Ba4Tl3InSb4 (Cm)

This crystal was modelled from BaTlSb (P63mc) by replacing 25% of the Tl by In in an ordered pattern.

Structure relaxed by PBEsol in our DFT code. Also run on that structure: the hybrid HSE06 (our DFT code) and AK13 (VASP). Relaxed separately: r2SCAN (our DFT code).

Computing times, on virtual CPUs of a shared AMD EPYC server
Method | k-points | One run
PBEsol (our DFT code) | 5×5×5 | 2.6 min on 1 CPU
AK13 (VASP) | 5×5×5 | not given
r2SCAN (our DFT code) | 5×5×5 | 87 s on 2 CPUs
HSE06 (our DFT code) | 3×3×3 | 2.1 min on 2 CPUs
One run is the wall time to compute the 12-atom cell from scratch, at fixed geometry with those k-points, plus any analysis of its bands, orbitals and charges, which differs between methods.

Spin-orbit coupling is left out of the properties listed below, though the crystal holds Sb and Tl. AK13 is Armiento and Kümmel's GGA for exchange, whose potential mimics the derivative discontinuity, with no correlation.

The crystal is monoclinic (Cm). Its primitive cell in extended XYZ format, in Å:
12
Lattice="-4.8018 0 0 0 8.3051 0.0004 2.4009 -4.153 -11.1167" pbc="T T T"
Sb -2.401 -1.409 -7.479
Sb 0 2.79 -7.488
Sb 0 5.535 -1.907
Sb -2.401 1.388 -1.946
Ba -2.401 -1.414 -11.109
Ba 0 2.797 -11.087
Ba 0 5.537 -5.51
Ba -2.401 1.382 -5.537
In -2.401 4.161 -8.745
Tl 0 -0.012 -8.839
Tl -2.401 4.163 -3.265
Tl 0 -0.006 -3.271

At 0 K, PBEsol finds no imaginary vibration at the zone centre.

Band gap (eV): PBEsol gives 0.62, HSE06 gives 0.91, r2SCAN gives 0.89, AK13 gives 1.41
Formation energy (eV/atom): PBEsol gives −0.682, r2SCAN gives −0.842
Volume per atom (Å³): PBEsol gives 36.94, r2SCAN gives 38.76
Bulk modulus (GPa): PBEsol gives 31, r2SCAN gives 29
Harmonic-mean hole mass (m_e): PBEsol gives 0.40, r2SCAN gives 0.42, AK13 gives 0.67
Shear modulus (GPa): PBEsol gives 17, r2SCAN gives 17
Debye temperature from elasticity (K): PBEsol gives 160, r2SCAN gives 161

In PBEsol the gap is indirect.